Relaxed structures: SnS2

In a sheet of SnS2, every S atom was replaced by O, Se or Te. Each began in the structure of SnS2, and the atoms and the in-plane lattice relaxed within its symmetry.

A sheet of SnS2, relaxed in r2SCAN+SOC (VASP):
3
Lattice="3.6648 0 0 -1.8324 3.1738 0 0 0 15.9576" pbc="T T F"
S 0 0 6.517
Sn 1.832 1.058 7.979
S 0 2.116 9.441

A sheet of SnS2, relaxed in rev-vdW-DF2 (CP2K):
3
Lattice="3.7157 0 0 -1.8578 3.2179 0 0 0 15.9576" pbc="T T F"
S 0 0 6.484
Sn 1.858 1.073 7.979
S 0 2.145 9.475

A sheet of SnO2, relaxed in r2SCAN (GPAW):
3
Lattice="3.1833 0 0 -1.5917 2.7568 0 0 0 15.463" pbc="T T F"
O 0 0 6.744
Sn 1.592 0.919 7.731
O 0 1.838 8.719

A sheet of SnO2, relaxed in rev-vdW-DF2 (CP2K):
3
Lattice="3.2533 0 0 -1.6267 2.8175 0 0 0 15.463" pbc="T T F"
O 0 0 6.718
Sn 1.627 0.939 7.731
O 0 1.878 8.745

A sheet of SnSe2, relaxed in rev-vdW-DF2 (CP2K):
3
Lattice="3.8829 0 0 -1.9414 3.3626 0 0 0 16.1295" pbc="T T F"
Se 0 0 6.45
Sn 1.941 1.121 8.065
Se 0 2.242 9.679

A sheet of SnTe2, relaxed in r2SCAN+SOC (VASP):
3
Lattice="4.1253 0 0 -2.0627 3.5726 0 0 0 16.3938" pbc="T T F"
Te 0 0 6.445
Sn 2.063 1.191 8.197
Te 0 2.382 9.948

A sheet of SnTe2, relaxed in rev-vdW-DF2 (CP2K):
3
Lattice="4.1219 0 0 -2.0609 3.5696 0 0 0 16.3938" pbc="T T F"
Te 0 0 6.365
Sn 2.061 1.19 8.197
Te 0 2.38 10.029

A sheet of SnSe2, held on the lattice of SnS2, relaxed in r2SCAN (GPAW):
3
Lattice="3.6691 0 0 -1.8345 3.1775 0 0 0 15.9576" pbc="T T F"
Se 0 0 6.354
Sn 1.835 1.059 7.979
Se 0 2.118 9.604

A sheet of SnSe2, held on the lattice of SnS2, relaxed in rev-vdW-DF2 (CP2K):
3
Lattice="3.7157 0 0 -1.8579 3.2179 0 0 0 15.9576" pbc="T T F"
Se 0 0 6.315
Sn 1.858 1.073 7.979
Se 0 2.145 9.643
